Relaxed structures: LaAu4Al3

In LaAu4Al3, every Al atom was replaced by Zn, Ge, Cd or Sn. Each began in the structure of LaAu4Al3, and the atoms and the lattice relaxed within its symmetry.

LaAu4Zn3 (P4/mmm), relaxed in PBEsol:
{"group": "P4/mmm", "cell": {"a": 4.385, "c": 7.995}, "sites": [["Au", "4i", 0, 0.5, 0.3182], ["La", "1a", 0, 0, 0], ["Zn", "1b", 0, 0, 0.5], ["Zn", "2h", 0.5, 0.5, 0.1518]]}

LaAu4Zn3 (P4/mmm), relaxed in HSE06:
{"group": "P4/mmm", "cell": {"a": 4.655, "c": 7.552}, "sites": [["Au", "4i", 0, 0.5, 0.3124], ["La", "1a", 0, 0, 0], ["Zn", "1b", 0, 0, 0.5], ["Zn", "2h", 0.5, 0.5, 0.1658]]}

LaAu4Ge3 (P4/mmm), relaxed in PBEsol:
{"group": "P4/mmm", "cell": {"a": 4.48, "c": 7.936}, "sites": [["Au", "4i", 0, 0.5, 0.3143], ["Ge", "1b", 0, 0, 0.5], ["Ge", "2h", 0.5, 0.5, 0.1548], ["La", "1a", 0, 0, 0]]}

LaAu4Ge3 (P4/mmm), relaxed in HSE06:
{"group": "P4/mmm", "cell": {"a": 4.517, "c": 7.99}, "sites": [["Au", "4i", 0, 0.5, 0.3133], ["Ge", "1b", 0, 0, 0.5], ["Ge", "2h", 0.5, 0.5, 0.1545], ["La", "1a", 0, 0, 0]]}

LaAu4Cd3 (P4/mmm), unstable to distortion according to a learned potential, relaxed in PBEsol:
{"group": "P4/mmm", "cell": {"a": 5.137, "c": 6.866}, "sites": [["Au", "4i", 0, 0.5, 0.2963], ["Cd", "1b", 0, 0, 0.5], ["Cd", "2h", 0.5, 0.5, 0.2022], ["La", "1a", 0, 0, 0]]}

LaAu4Cd3 (P4/mmm), unstable to distortion according to a learned potential, relaxed in HSE06:
{"group": "P4/mmm", "cell": {"a": 5.253, "c": 6.864}, "sites": [["Au", "4i", 0, 0.5, 0.2919], ["Cd", "1b", 0, 0, 0.5], ["Cd", "2h", 0.5, 0.5, 0.2092], ["La", "1a", 0, 0, 0]]}

LaAu4Sn3 (P4/mmm), unstable to distortion according to a learned potential, relaxed in PBEsol:
{"group": "P4/mmm", "cell": {"a": 4.751, "c": 8.213}, "sites": [["Au", "4i", 0, 0.5, 0.3178], ["La", "1a", 0, 0, 0], ["Sn", "1b", 0, 0, 0.5], ["Sn", "2h", 0.5, 0.5, 0.1668]]}

LaAu4Sn3 (P4/mmm), unstable to distortion according to a learned potential, relaxed in HSE06:
{"group": "P4/mmm", "cell": {"a": 4.783, "c": 8.308}, "sites": [["Au", "4i", 0, 0.5, 0.3164], ["La", "1a", 0, 0, 0], ["Sn", "1b", 0, 0, 0.5], ["Sn", "2h", 0.5, 0.5, 0.1663]]}

LaAu4Cd3 (P4/mmm), held on the lattice of LaAu4Al3, relaxed in r2SCAN:
{"group": "P4/mmm", "cell": {"a": 4.467, "c": 8.045}, "sites": [["Au", "4i", 0, 0.5, 0.3205], ["Cd", "1b", 0, 0, 0.5], ["Cd", "2h", 0.5, 0.5, 0.1556], ["La", "1a", 0, 0, 0]]}

LaAu4Cd3 (P4/mmm), held on the lattice of LaAu4Al3, relaxed in PBEsol:
{"group": "P4/mmm", "cell": {"a": 4.424, "c": 8.022}, "sites": [["Au", "4i", 0, 0.5, 0.3209], ["Cd", "1b", 0, 0, 0.5], ["Cd", "2h", 0.5, 0.5, 0.1546], ["La", "1a", 0, 0, 0]]}

LaAu4Cd3 (P4/mmm), held on the lattice of LaAu4Al3, relaxed in HSE06:
{"group": "P4/mmm", "cell": {"a": 4.444, "c": 8.126}, "sites": [["Au", "4i", 0, 0.5, 0.3214], ["Cd", "1b", 0, 0, 0.5], ["Cd", "2h", 0.5, 0.5, 0.154], ["La", "1a", 0, 0, 0]]}
